Relaxed structures: Cu2Ag7

Hydrostatic pressure was applied to Cu2Ag7. The atoms and the lattice relaxed at each pressure.

Cu2Ag7 (P-31m), relaxed in r2SCAN+D4:
{"group": "P-31m", "cell": {"a": 4.899, "c": 6.864}, "sites": [["Ag", "1a", 0, 0, 0], ["Ag", "6k", 0, 0.3385, 0.3245], ["Cu", "2c", "1/3", "2/3", 0]]}

Cu2Ag7 (P-31m), relaxed in HSE03:
{"group": "P-31m", "cell": {"a": 4.967, "c": 6.995}, "sites": [["Ag", "1a", 0, 0, 0], ["Ag", "6k", 0, 0.338, 0.325], ["Cu", "2c", "1/3", "2/3", 0]]}

Cu2Ag7 (P-31m), at 3 GPa, relaxed in r2SCAN:
{"group": "P-31m", "cell": {"a": 4.883, "c": 6.837}, "sites": [["Ag", "1a", 0, 0, 0], ["Ag", "6k", 0, 0.3385, 0.3246], ["Cu", "2c", "1/3", "2/3", 0]]}

Cu2Ag7 (P-31m), at 3 GPa, relaxed in PBEsol:
{"group": "P-31m", "cell": {"a": 4.84, "c": 6.757}, "sites": [["Ag", "1a", 0, 0, 0], ["Ag", "6k", 0, 0.3382, 0.3251], ["Cu", "2c", "1/3", "2/3", 0]]}

Cu2Ag7 (P-31m), at 3 GPa, relaxed in r2SCAN+D4:
{"group": "P-31m", "cell": {"a": 4.863, "c": 6.804}, "sites": [["Ag", "1a", 0, 0, 0], ["Ag", "6k", 0, 0.3384, 0.3247], ["Cu", "2c", "1/3", "2/3", 0]]}

Cu2Ag7 (P-31m), at 3 GPa, relaxed in HSE03:
{"group": "P-31m", "cell": {"a": 4.921, "c": 6.92}, "sites": [["Ag", "1a", 0, 0, 0], ["Ag", "6k", 0, 0.3379, 0.3253], ["Cu", "2c", "1/3", "2/3", 0]]}

Cu2Ag7 (P-31m), at 3 GPa, relaxed in HSE06:
{"group": "P-31m", "cell": {"a": 4.918, "c": 6.916}, "sites": [["Ag", "1a", 0, 0, 0], ["Ag", "6k", 0, 0.3379, 0.3253], ["Cu", "2c", "1/3", "2/3", 0]]}

Cu2Ag7 (P-31m), at 6 GPa, relaxed in r2SCAN:
{"group": "P-31m", "cell": {"a": 4.849, "c": 6.781}, "sites": [["Ag", "1a", 0, 0, 0], ["Ag", "6k", 0, 0.3384, 0.3248], ["Cu", "2c", "1/3", "2/3", 0]]}

Cu2Ag7 (P-31m), at 6 GPa, relaxed in PBEsol:
{"group": "P-31m", "cell": {"a": 4.808, "c": 6.713}, "sites": [["Ag", "1a", 0, 0, 0], ["Ag", "6k", 0, 0.3381, 0.3253], ["Cu", "2c", "1/3", "2/3", 0]]}

Cu2Ag7 (P-31m), at 6 GPa, relaxed in r2SCAN+D4:
{"group": "P-31m", "cell": {"a": 4.83, "c": 6.752}, "sites": [["Ag", "1a", 0, 0, 0], ["Ag", "6k", 0, 0.3383, 0.3249], ["Cu", "2c", "1/3", "2/3", 0]]}

Cu2Ag7 (P-31m), at 6 GPa, relaxed in HSE03:
{"group": "P-31m", "cell": {"a": 4.882, "c": 6.853}, "sites": [["Ag", "1a", 0, 0, 0], ["Ag", "6k", 0, 0.3379, 0.3254], ["Cu", "2c", "1/3", "2/3", 0]]}

Cu2Ag7 (P-31m), at 6 GPa, relaxed in HSE06:
{"group": "P-31m", "cell": {"a": 4.879, "c": 6.848}, "sites": [["Ag", "1a", 0, 0, 0], ["Ag", "6k", 0, 0.3379, 0.3255], ["Cu", "2c", "1/3", "2/3", 0]]}

Cu2Ag7 (P-31m), at 12 GPa, relaxed in r2SCAN:
{"group": "P-31m", "cell": {"a": 4.791, "c": 6.69}, "sites": [["Ag", "1a", 0, 0, 0], ["Ag", "6k", 0, 0.3382, 0.325], ["Cu", "2c", "1/3", "2/3", 0]]}

Cu2Ag7 (P-31m), at 12 GPa, relaxed in PBEsol:
{"group": "P-31m", "cell": {"a": 4.754, "c": 6.636}, "sites": [["Ag", "1a", 0, 0, 0], ["Ag", "6k", 0, 0.338, 0.3254], ["Cu", "2c", "1/3", "2/3", 0]]}

Cu2Ag7 (P-31m), at 12 GPa, relaxed in r2SCAN+D4:
{"group": "P-31m", "cell": {"a": 4.773, "c": 6.667}, "sites": [["Ag", "1a", 0, 0, 0], ["Ag", "6k", 0, 0.3382, 0.3251], ["Cu", "2c", "1/3", "2/3", 0]]}

Cu2Ag7 (P-31m), at 12 GPa, relaxed in HSE03:
{"group": "P-31m", "cell": {"a": 4.817, "c": 6.742}, "sites": [["Ag", "1a", 0, 0, 0], ["Ag", "6k", 0, 0.3378, 0.3256], ["Cu", "2c", "1/3", "2/3", 0]]}

Cu2Ag7 (P-31m), at 12 GPa, relaxed in HSE06:
{"group": "P-31m", "cell": {"a": 4.815, "c": 6.737}, "sites": [["Ag", "1a", 0, 0, 0], ["Ag", "6k", 0, 0.3378, 0.3256], ["Cu", "2c", "1/3", "2/3", 0]]}
